Crystal record: Ir2CoO6 (C2/c)

The starting structure is that of ZnP2O6 (C2/c), with Zn replaced by Co, and P replaced by Ir.

VASP relaxed the atoms and the lattice in PBE+U, with PBE PAW potentials (O, Co, Ir), a 520 eV cutoff, Gaussian smearing of 0.05 eV, U = 3.32 eV on Co d and 3×3×5 k-points along the computed cell's own vectors. r2SCAN was run once at that geometry, with no U, from the same starting spins. The spins are collinear and spin–orbit coupling is left out, so no moment has an orbital part. An atom's moment is the part within a sphere round it, so the atoms' moments needn't add up to the cell's. In a test, such moments on V to Ni lay typically 0.2 to 0.4 μB from measured ordered moments. In a test, a search of spin orders like the one below ended with antiparallel spins for three in four known antiferromagnets, and with parallel ones for seven in eight ferromagnets.

Computing times, on virtual CPUs of a shared server
Method | k-points | Work | Runs | Total CPU time
PBE+U (VASP) | 3×3×5 | 1 cell of 18 atoms, relaxed | 5 | 68 min
r2SCAN (VASP) | 3×3×5 | 1 cell of 18 atoms, fixed geometry | 1 | 32 min
A total includes any relaxation, mostly from another method's geometry, and further runs for band edges, spin states, other properties or references, whose cells and meshes can differ.

The PBE+U formation energy is against the pure elements, each relaxed by the same method but with no U on Co. It includes the fitted corrections of Wang et al. (2021) that the Materials Project uses: −0.687 eV for each O and −1.638 eV for each Co. In a test on known compounds, such values lay typically 0.05 eV per atom from measured enthalpies, and over 0.18 in one case of ten. It doesn't show whether the crystal is stable against other compounds.

The crystal is monoclinic, C2/c (No. 15), with a = 10.412 Å, b = 9.111 Å, c = 5.265 Å, β = 100.6°. These and the sites are of the conventional cell, and the computed one has 18 atoms.

Element | Site | Position | Spin moment in PBE+U (μB) | Spin moment in r2SCAN (μB)
O | 8f | 0.1620, 0.2057, 0.6128 | 0.02 | 0.03
O | 8f | 0.0983, 0.0869, 0.1122 | 0.06 | 0.12
O | 8f | 0.3397, 0.0439, 0.0404 | 0.02 | 0.00
Co | 4e | 0, 0.0885, 3/4 | 2.66 | 2.59
Ir | 8f | 0.2584, 0.1087, 0.3339 | 0.04 | 0.03

Net spin moment of the 18-atom cell: PBE+U gives 6.00 μB, r2SCAN gives 6.00 μB
Formation energy: PBE+U gives −1.027 eV/atom
Volume: PBE+U gives 13.64 Å³ per atom

In PBE+U the state given has parallel spins, and a gap at the computed k-points. Its spins started with sizes of 4 μB on Co and 1 μB on Ir. The crystal was first relaxed from a start with parallel spins, and one other pattern of signs was then tried at that geometry. The first state is the one given. The other had antiparallel spins that cancel, and lay 184 meV per atom of Co above it. An order that wasn't tried may lie lower. The relaxation kept the symmetry of the atoms and their starting spins. Any distortions of under 0.02 Å were then averaged out.